Sr2Pd3ZnGa4 (P-4m2)

Sr2Pd3ZnGa4 was modelled from Sr2Au3ZnGa4 (P-4m2) by replacing Au by Pd.

How was it computed?
Our DFT code relaxed the cell in PBEsol, with our DFT code's soft PAW datasets, plane waves to 420 eV, Gaussian smearing of 0.1 eV. A copy was also relaxed with the hybrid HSE06 (our DFT code), the machine-learned potential PET-OMat-S and r2SCAN (our DFT code).

Computing times, on virtual CPUs of a shared AMD EPYC server
Method | k-points | One run
PBEsol (our DFT code) | 8×8×3 | 52 s on 1 CPU
MVS (VASP) | 8×8×3 | not given
r2SCAN (our DFT code) | 8×8×3 | 53 s on 1 CPU
HSE06 (our DFT code) | 8×8×3 | 76 s on 8 CPUs
PET-OMat-S | n/a | under 1 s on 1 CPU
One run is the wall time to compute the 10-atom cell from scratch, at fixed geometry with those k-points, plus any analysis of its bands, orbitals and charges, which differs between methods.

HSE06 tends to make a metal's bands too wide and its moments too large, so a GGA is often nearer to measurement. The density of states is a broadened average over interpolated bands, and can be 20% or more from the value at the Fermi level itself.

Where are the atoms?
The crystal is tetragonal (P-4m2). Its primitive cell in fractional coordinates:
a, b, c = 4.366, 4.366, 10.267 Å; α, β, γ = 90°, 90°, 90°
Zn 0.5 0.5 0
Ga 0.5 0.5 0.5
Ga 0 0 0.5
Ga 0 0.5 0.8732
Ga 0.5 0 0.1268
Sr 0 0.5 0.2486
Sr 0.5 0 0.7514
Pd 0 0 0
Pd 0 0.5 0.6275
Pd 0.5 0 0.3725

What does the calculation predict?
Property | PBEsol | HSE06 | PET-OMat-S | r2SCAN
Formation energy (eV/atom) | −0.623 | −0.688 | −0.621 | −0.655
Volume per atom (Å³) | 19.57 | 20.35 | 20.70 | 20.03
Bulk modulus (GPa) | 83 | n/a | 70 | 80
Density of states at E_F (states/eV per atom) | 0.53 | 0.44 | n/a | 0.49
Shear modulus (GPa) | 20 | n/a | 14 | 21
Debye temperature from elasticity (K) | 209 | n/a | 178 | 213
Highest phonon at Γ (cm⁻¹) | 198 | n/a | 183 | 192

It has no band gap in PBEsol. It has none in HSE06 either.

What is known of its stability?
At 0 K, PBEsol finds no imaginary vibration at the zone centre, though PET-OMat-S finds it unstable, with imaginary vibration in a supercell of 40 atoms (down to 27i cm⁻¹).